Relaxed structures: SnGeSSe

In SnGeSSe, every Ge atom was replaced by Zn, Cd or Pb. Each began in the structure of SnGeSSe, and the atoms and the lattice relaxed within its symmetry.

SnGeSSe (Pmc21), relaxed in rVV10:
{"group": "Pmc2_1", "cell": {"a": 3.964, "b": 4.619, "c": 11.167}, "sites": [["Ge", "2a", 0, 0.0881, 0.6211], ["S", "2b", 0.5, 0.2493, 0.1454], ["Se", "2a", 0, 0.2199, 0.8488], ["Sn", "2b", 0.5, 0.3642, 0.3846]]}

SnCdSSe (P4/mmm), relaxed in rVV10:
{"group": "P4/mmm", "cell": {"a": 4.156, "c": 5.745}, "sites": [["Cd", "1a", 0, 0, 0], ["S", "1c", 0.5, 0.5, 0], ["Se", "1b", 0, 0, 0.5], ["Sn", "1d", 0.5, 0.5, 0.5]]}

SnCdSSe (Pmc21), held on the lattice of SnGeSSe, relaxed in rVV10:
{"group": "Pmc2_1", "cell": {"a": 3.965, "b": 4.616, "c": 11.188}, "sites": [["Cd", "2a", 0, 0.0999, 0.1267], ["S", "2b", 0.5, 0.4864, 0.126], ["Se", "2a", 0, 0.0321, 0.8737], ["Sn", "2b", 0.5, 0.4911, 0.8736]]}
